Relaxed structures: LiAlO2

In LiAlO2, a fraction x of the Al atoms was replaced by Ga. Every composition used one cell of 16 atoms with 4 of these sites, and the atoms and the lattice relaxed.

LiGaO2 (P41212), relaxed in PBE (VASP):
{"group": "P4_12_12", "cell": {"a": 5.372, "c": 6.436}, "sites": [["Ga", "4a", 0.1757, 0.1757, 0], ["Li", "4a", 0.184, 0.184, 0.5], ["O", "8b", 0.1743, 0.8017, 0.4883]]}
